Relaxed structures: Mg2HgZnSe4

In Mg2HgZnSe4, a fraction x of the Se atoms was replaced by S. Every composition used one cell of 8 atoms with 4 of these sites, and the atoms and the lattice relaxed.

Mg2HgZnSe4 (I-42m), relaxed in WC (GPAW):
{"group": "I-42m", "cell": {"a": 5.938, "c": 11.703}, "sites": [["Hg", "2a", 0, 0, 0], ["Mg", "4d", 0, 0.5, 0.25], ["Se", "8i", 0.2336, 0.2336, 0.6245], ["Zn", "2b", 0, 0, 0.5]]}

Mg2HgZnSe4 (I-42m), relaxed in SCAN+rVV10 (VASP):
{"group": "I-42m", "cell": {"a": 5.92, "c": 11.683}, "sites": [["Hg", "2a", 0, 0, 0], ["Mg", "4d", 0, 0.5, 0.25], ["Se", "8i", 0.2339, 0.2339, 0.6253], ["Zn", "2b", 0, 0, 0.5]]}

Mg2HgZnSe4 (I-42m), relaxed in HSEsol (VASP):
{"group": "I-42m", "cell": {"a": 5.906, "c": 11.677}, "sites": [["Hg", "2a", 0, 0, 0], ["Mg", "4d", 0, 0.5, 0.25], ["Se", "8i", 0.2352, 0.2352, 0.6248], ["Zn", "2b", 0, 0, 0.5]]}

Mg2HgZnSe3S (Cm), relaxed in HSEsol (VASP):
{"group": "Cm", "cell": {"a": 8.245, "b": 8.273, "c": 7.07, "beta": 125.44}, "sites": [["Hg", "2a", 0.006, 0, 0.0014], ["Mg", "4b", 0.4979, 0.2412, 0.4926], ["S", "2a", 0.3888, 0, 0.2495], ["Se", "2a", 0.3613, 0.5, 0.2527], ["Se", "4b", 0.3757, 0.2341, 0.751], ["Zn", "2a", 0.4968, 0, 0.0092]]}

Mg2HgZnSe2S2 (C2), relaxed in WC (GPAW):
{"group": "C2", "cell": {"a": 12.738, "b": 5.81, "c": 5.802, "beta": 116.67}, "sites": [["Hg", "2a", 0, 0.9897, 0], ["Mg", "4c", 0.2499, 0.4961, 0.2681], ["S", "4c", 0.1241, 0.7334, 0.3901], ["Se", "4c", 0.126, 0.2676, 0.8576], ["Zn", "2b", 0, 0.5162, 0.5]]}

Mg2HgZnSe2S2 (C2), relaxed in r2SCAN (GPAW):
{"group": "C2", "cell": {"a": 12.784, "b": 5.834, "c": 5.83, "beta": 116.67}, "sites": [["Hg", "2a", 0, 0.9894, 0], ["Mg", "4c", 0.2499, 0.4966, 0.2671], ["S", "4c", 0.1253, 0.7326, 0.3926], ["Se", "4c", 0.1265, 0.2682, 0.8581], ["Zn", "2b", 0, 0.5158, 0.5]]}

Mg2HgZnSe2S2 (C2), relaxed in SCAN+rVV10 (VASP):
{"group": "C2", "cell": {"a": 12.719, "b": 5.793, "c": 5.79, "beta": 116.7}, "sites": [["Hg", "2a", 0, 0.9916, 0], ["Mg", "4c", 0.2498, 0.4964, 0.2681], ["S", "4c", 0.1249, 0.7333, 0.3911], ["Se", "4c", 0.1269, 0.2669, 0.8591], ["Zn", "2b", 0, 0.5153, 0.5]]}

Mg2HgZnSe2S2 (C2), relaxed in HSEsol (VASP):
{"group": "C2", "cell": {"a": 12.717, "b": 5.779, "c": 5.772, "beta": 116.62}, "sites": [["Hg", "2a", 0, 0.989, 0], ["Mg", "4c", 0.2499, 0.4969, 0.2672], ["S", "4c", 0.1245, 0.7349, 0.3893], ["Se", "4c", 0.126, 0.2659, 0.8597], ["Zn", "2b", 0, 0.5156, 0.5]]}

Mg2HgZnSe2S2 (C2), relaxed in HSE06 (VASP):
{"group": "C2", "cell": {"a": 12.837, "b": 5.831, "c": 5.827, "beta": 116.63}, "sites": [["Hg", "2a", 0, 0.9895, 0], ["Mg", "4c", 0.2499, 0.4969, 0.2672], ["S", "4c", 0.1255, 0.7349, 0.3902], ["Se", "4c", 0.1267, 0.2656, 0.8606], ["Zn", "2b", 0, 0.5157, 0.5]]}

Mg2HgZnSeS3 (Cm), relaxed in HSEsol (VASP):
{"group": "Cm", "cell": {"a": 8.084, "b": 8.065, "c": 6.902, "beta": 125.55}, "sites": [["Hg", "2a", 0.0048, 0, 0.9983], ["Mg", "4b", 0.0052, 0.2585, 0.5072], ["S", "2a", 0.3901, 0, 0.2486], ["S", "4b", 0.3743, 0.2348, 0.7484], ["Se", "2a", 0.3584, 0.5, 0.2512], ["Zn", "2a", 0.4876, 0, 0.9907]]}

Mg2HgZnSeS3 (Cm), relaxed in HSE06 (VASP):
{"group": "Cm", "cell": {"a": 8.152, "b": 8.14, "c": 6.963, "beta": 125.54}, "sites": [["Hg", "2a", 0.005, 0, 0.9989], ["Mg", "4b", 0.0051, 0.2585, 0.5071], ["S", "2a", 0.3911, 0, 0.2506], ["S", "4b", 0.3735, 0.235, 0.7466], ["Se", "2a", 0.3594, 0.5, 0.2527], ["Zn", "2a", 0.4874, 0, 0.9904]]}

Mg2HgZnS4 (I-42m), relaxed in WC (GPAW):
{"group": "I-42m", "cell": {"a": 5.67, "c": 11.106}, "sites": [["Hg", "2a", 0, 0, 0], ["Mg", "4d", 0, 0.5, 0.25], ["S", "8i", 0.2323, 0.2323, 0.6252], ["Zn", "2b", 0, 0, 0.5]]}

Mg2HgZnS4 (I-42m), relaxed in SCAN+rVV10 (VASP):
{"group": "I-42m", "cell": {"a": 5.654, "c": 11.102}, "sites": [["Hg", "2a", 0, 0, 0], ["Mg", "4d", 0, 0.5, 0.25], ["S", "8i", 0.2325, 0.2325, 0.626], ["Zn", "2b", 0, 0, 0.5]]}
